Relaxed structures: Sn3Ge2Se10

In Sn3Ge2Se10, every Se atom was replaced by S or Te. Each began in the structure of Sn3Ge2Se10, and the atoms and the lattice relaxed within its symmetry.

Sn3Ge2Se10 (P-3m1), relaxed in LDA (SIESTA):
{"group": "P-3m1", "cell": {"a": 3.81, "c": 28.266}, "sites": [["Ge", "2c", 0, 0, 0.4101], ["Se", "2d", "1/3", "2/3", 0.0569], ["Se", "2d", "1/3", "2/3", 0.2687], ["Se", "2d", "1/3", "2/3", 0.4633], ["Se", "2d", "1/3", "2/3", 0.6411], ["Se", "2d", "1/3", "2/3", 0.8455], ["Sn", "1a", 0, 0, 0], ["Sn", "2c", 0, 0, 0.2114]]}

Sn3Ge2S10 (P-3m1), relaxed in LDA (SIESTA):
{"group": "P-3m1", "cell": {"a": 3.578, "c": 27.691}, "sites": [["Ge", "2c", 0, 0, 0.4079], ["S", "2d", "1/3", "2/3", 0.0547], ["S", "2d", "1/3", "2/3", 0.2622], ["S", "2d", "1/3", "2/3", 0.4571], ["S", "2d", "1/3", "2/3", 0.6412], ["S", "2d", "1/3", "2/3", 0.8472], ["Sn", "1a", 0, 0, 0], ["Sn", "2c", 0, 0, 0.2075]]}

Sn3Ge2Te10 (P-3m1), unstable to distortion according to a learned potential, relaxed in r2SCAN+rVV10 (our DFT code) (doubtful: it relaxed to a cell whose proportions differ from the given one's by over 8%):
{"group": "P-3m1", "cell": {"a": 4.185, "c": 29.643}, "sites": [["Ge", "2c", 0, 0, 0.4095], ["Sn", "1a", 0, 0, 0], ["Sn", "2c", 0, 0, 0.2181], ["Te", "2d", "1/3", "2/3", 0.0585], ["Te", "2d", "1/3", "2/3", 0.2797], ["Te", "2d", "1/3", "2/3", 0.4656], ["Te", "2d", "1/3", "2/3", 0.6421], ["Te", "2d", "1/3", "2/3", 0.8395]]}

Sn3Ge2Te10 (P-3m1), unstable to distortion according to a learned potential, relaxed in LDA (SIESTA):
{"group": "P-3m1", "cell": {"a": 4.296, "c": 27.267}, "sites": [["Ge", "2c", 0, 0, 0.4058], ["Sn", "1a", 0, 0, 0], ["Sn", "2c", 0, 0, 0.2079], ["Te", "2d", "1/3", "2/3", 0.0637], ["Te", "2d", "1/3", "2/3", 0.2721], ["Te", "2d", "1/3", "2/3", 0.4633], ["Te", "2d", "1/3", "2/3", 0.6495], ["Te", "2d", "1/3", "2/3", 0.8556]]}

Sn3Ge2S10 (P-3m1), held on the lattice of Sn3Ge2Se10, relaxed in rVV10 (our DFT code) (doubtful):
{"group": "P-3m1", "cell": {"a": 3.905, "c": 28.859}, "sites": [["Ge", "2c", 0, 0, 0.4196], ["S", "2d", "1/3", "2/3", 0.0501], ["S", "2d", "1/3", "2/3", 0.2639], ["S", "2d", "1/3", "2/3", 0.4668], ["S", "2d", "1/3", "2/3", 0.6252], ["S", "2d", "1/3", "2/3", 0.8364], ["Sn", "1a", 0, 0, 0], ["Sn", "2c", 0, 0, 0.2137]]}

Sn3Ge2S10 (P-3m1), held on the lattice of Sn3Ge2Se10, relaxed in r2SCAN+rVV10 (our DFT code) (doubtful: it relaxed to a cell whose proportions differ from the given one's by over 8%):
{"group": "P-3m1", "cell": {"a": 3.739, "c": 30.895}, "sites": [["Ge", "2c", 0, 0, 0.4063], ["S", "2d", "1/3", "2/3", 0.0467], ["S", "2d", "1/3", "2/3", 0.2549], ["S", "2d", "1/3", "2/3", 0.4484], ["S", "2d", "1/3", "2/3", 0.6357], ["S", "2d", "1/3", "2/3", 0.8385], ["Sn", "1a", 0, 0, 0], ["Sn", "2c", 0, 0, 0.2082]]}

Sn3Ge2S10 (P-3m1), held on the lattice of Sn3Ge2Se10, relaxed in LDA (SIESTA):
{"group": "P-3m1", "cell": {"a": 3.811, "c": 28.259}, "sites": [["Ge", "2c", 0, 0, 0.4237], ["S", "2d", "1/3", "2/3", 0.0511], ["S", "2d", "1/3", "2/3", 0.2642], ["S", "2d", "1/3", "2/3", 0.4718], ["S", "2d", "1/3", "2/3", 0.6209], ["S", "2d", "1/3", "2/3", 0.8379], ["Sn", "1a", 0, 0, 0], ["Sn", "2c", 0, 0, 0.2132]]}
